Relaxed structures: Ge2SiC

Biaxial strain was applied to Ge2SiC in the (100) plane. Positive strain is tensile. Indices refer to the conventional cell of the ordered crystal (P-4m2). On the cubic axes of the simpler crystal in which C and Si aren't told apart, (100) is of the type {110}. The atoms and the rest of the lattice relaxed, so that the only stress is the imposed one.

Ge2SiC (P-4m2), relaxed in optB86b-vdW (VASP):
{"group": "P-4m2", "cell": {"a": 3.581, "c": 5.172}, "sites": [["C", "1b", 0.5, 0.5, 0], ["Ge", "2g", 0, 0.5, 0.2113], ["Si", "1d", 0, 0, 0.5]]}

Ge2SiC (P-4m2), relaxed in LAK (VASP):
{"group": "P-4m2", "cell": {"a": 3.605, "c": 5.204}, "sites": [["C", "1b", 0.5, 0.5, 0], ["Ge", "2g", 0, 0.5, 0.2134], ["Si", "1d", 0, 0, 0.5]]}

Ge2SiC (P-4m2), -2% biaxial strain in the (100) plane, relaxed in r2SCAN (VASP):
{"group": "Pmm2", "cell": {"a": 3.498, "b": 3.609, "c": 5.045}, "sites": [["C", "1d", 0.5, 0.5, 0.9991], ["Ge", "1b", 0, 0.5, 0.213], ["Ge", "1c", 0.5, 0, 0.7909], ["Si", "1a", 0, 0, 0.497]]}

Ge2SiC (P-4m2), -2% biaxial strain in the (100) plane, relaxed in PBEsol (GPAW):
{"group": "Pmm2", "cell": {"a": 3.496, "b": 3.615, "c": 5.059}, "sites": [["C", "1d", 0.5, 0.5, 0.9985], ["Ge", "1b", 0, 0.5, 0.2111], ["Ge", "1c", 0.5, 0, 0.794], ["Si", "1a", 0, 0, 0.4964]]}

Ge2SiC (P-4m2), -2% biaxial strain in the (100) plane, relaxed in optB86b-vdW (VASP):
{"group": "Pmm2", "cell": {"a": 3.509, "b": 3.624, "c": 5.068}, "sites": [["C", "1d", 0.5, 0.5, 0.9989], ["Ge", "1b", 0, 0.5, 0.2125], ["Ge", "1c", 0.5, 0, 0.7919], ["Si", "1a", 0, 0, 0.4967]]}

Ge2SiC (P-4m2), -2% biaxial strain in the (100) plane, relaxed in LAK (VASP):
{"group": "Pmm2", "cell": {"a": 3.532, "b": 3.638, "c": 5.101}, "sites": [["C", "1d", 0.5, 0.5, 0.9996], ["Ge", "1b", 0, 0.5, 0.2142], ["Ge", "1c", 0.5, 0, 0.7887], ["Si", "1a", 0, 0, 0.4975]]}

Ge2SiC (P-4m2), -1% biaxial strain in the (100) plane, relaxed in r2SCAN (VASP):
{"group": "Pmm2", "cell": {"a": 3.534, "b": 3.588, "c": 5.096}, "sites": [["C", "1d", 0.5, 0.5, 0.9997], ["Ge", "1b", 0, 0.5, 0.2124], ["Ge", "1c", 0.5, 0, 0.7893], ["Si", "1a", 0, 0, 0.4986]]}

Ge2SiC (P-4m2), -1% biaxial strain in the (100) plane, relaxed in PBEsol (GPAW):
{"group": "Pmm2", "cell": {"a": 3.532, "b": 3.589, "c": 5.111}, "sites": [["C", "1d", 0.5, 0.5, 0.9994], ["Ge", "1b", 0, 0.5, 0.2103], ["Ge", "1c", 0.5, 0, 0.792], ["Si", "1a", 0, 0, 0.4983]]}

Ge2SiC (P-4m2), -1% biaxial strain in the (100) plane, relaxed in optB86b-vdW (VASP):
{"group": "Pmm2", "cell": {"a": 3.545, "b": 3.602, "c": 5.12}, "sites": [["C", "1d", 0.5, 0.5, 0.9995], ["Ge", "1b", 0, 0.5, 0.2119], ["Ge", "1c", 0.5, 0, 0.7902], ["Si", "1a", 0, 0, 0.4984]]}

Ge2SiC (P-4m2), -1% biaxial strain in the (100) plane, relaxed in LAK (VASP):
{"group": "Pmm2", "cell": {"a": 3.568, "b": 3.62, "c": 5.153}, "sites": [["C", "1d", 0.5, 0.5, 0.9999], ["Ge", "1b", 0, 0.5, 0.2139], ["Ge", "1c", 0.5, 0, 0.7874], ["Si", "1a", 0, 0, 0.4988]]}

Ge2SiC (P-4m2), +1% biaxial strain in the (100) plane, relaxed in r2SCAN (VASP):
{"group": "Pmm2", "cell": {"a": 3.553, "b": 3.605, "c": 5.199}, "sites": [["C", "1d", 0.5, 0.5, 0.9998], ["Ge", "1b", 0, 0.5, 0.213], ["Ge", "1c", 0.5, 0, 0.7886], ["Si", "1a", 0, 0, 0.4986]]}

Ge2SiC (P-4m2), +1% biaxial strain in the (100) plane, relaxed in PBEsol (GPAW):
{"group": "Pmm2", "cell": {"a": 3.542, "b": 3.603, "c": 5.214}, "sites": [["C", "1d", 0.5, 0.5, 0.9995], ["Ge", "1b", 0, 0.5, 0.2109], ["Ge", "1c", 0.5, 0, 0.7914], ["Si", "1a", 0, 0, 0.4982]]}

Ge2SiC (P-4m2), +1% biaxial strain in the (100) plane, relaxed in optB86b-vdW (VASP):
{"group": "Pmm2", "cell": {"a": 3.562, "b": 3.617, "c": 5.224}, "sites": [["C", "1d", 0.5, 0.5, 0.9997], ["Ge", "1b", 0, 0.5, 0.2125], ["Ge", "1c", 0.5, 0, 0.7894], ["Si", "1a", 0, 0, 0.4985]]}

Ge2SiC (P-4m2), +1% biaxial strain in the (100) plane, relaxed in LAK (VASP):
{"group": "Pmm2", "cell": {"a": 3.592, "b": 3.641, "c": 5.257}, "sites": [["C", "1d", 0.5, 0.5, 0], ["Ge", "1b", 0, 0.5, 0.2145], ["Ge", "1c", 0.5, 0, 0.7866], ["Si", "1a", 0, 0, 0.4989]]}

Ge2SiC (P-4m2), +2% biaxial strain in the (100) plane, relaxed in r2SCAN (VASP):
{"group": "Pmm2", "cell": {"a": 3.538, "b": 3.641, "c": 5.251}, "sites": [["C", "1d", 0.5, 0.5, 0.9997], ["Ge", "1b", 0, 0.5, 0.2139], ["Ge", "1c", 0.5, 0, 0.789], ["Si", "1a", 0, 0, 0.4974]]}

Ge2SiC (P-4m2), +2% biaxial strain in the (100) plane, relaxed in PBEsol (GPAW):
{"group": "Pmm2", "cell": {"a": 3.519, "b": 3.639, "c": 5.266}, "sites": [["C", "1d", 0.5, 0.5, 0.9991], ["Ge", "1b", 0, 0.5, 0.2119], ["Ge", "1c", 0.5, 0, 0.7925], ["Si", "1a", 0, 0, 0.4965]]}

Ge2SiC (P-4m2), +2% biaxial strain in the (100) plane, relaxed in optB86b-vdW (VASP):
{"group": "Pmm2", "cell": {"a": 3.544, "b": 3.653, "c": 5.275}, "sites": [["C", "1d", 0.5, 0.5, 0.9995], ["Ge", "1b", 0, 0.5, 0.2134], ["Ge", "1c", 0.5, 0, 0.7901], ["Si", "1a", 0, 0, 0.497]]}

Ge2SiC (P-4m2), +2% biaxial strain in the (100) plane, other dimensions held, relaxed in r2SCAN (VASP):
{"group": "Pmm2", "cell": {"a": 3.57, "b": 3.641, "c": 5.251}, "sites": [["C", "1d", 0.5, 0.5, 0.9999], ["Ge", "1b", 0, 0.5, 0.2138], ["Ge", "1c", 0.5, 0, 0.7881], ["Si", "1a", 0, 0, 0.4982]]}

Ge2SiC (P-4m2), +2% biaxial strain in the (100) plane, other dimensions held, relaxed in PBEsol (GPAW):
{"group": "Pmm2", "cell": {"a": 3.568, "b": 3.639, "c": 5.266}, "sites": [["C", "1d", 0.5, 0.5, 0.9996], ["Ge", "1b", 0, 0.5, 0.2116], ["Ge", "1c", 0.5, 0, 0.7909], ["Si", "1a", 0, 0, 0.498]]}

Ge2SiC (P-4m2), +2% biaxial strain in the (100) plane, other dimensions held, relaxed in optB86b-vdW (VASP):
{"group": "Pmm2", "cell": {"a": 3.581, "b": 3.653, "c": 5.275}, "sites": [["C", "1d", 0.5, 0.5, 0.9997], ["Ge", "1b", 0, 0.5, 0.2131], ["Ge", "1c", 0.5, 0, 0.789], ["Si", "1a", 0, 0, 0.4981]]}

Ge2SiC (P-4m2), +2% biaxial strain in the (100) plane, other dimensions held, relaxed in LAK (VASP):
{"group": "Pmm2", "cell": {"a": 3.604, "b": 3.677, "c": 5.31}, "sites": [["C", "1d", 0.5, 0.5, 0.0002], ["Ge", "1b", 0, 0.5, 0.2149], ["Ge", "1c", 0.5, 0, 0.7863], ["Si", "1a", 0, 0, 0.4985]]}
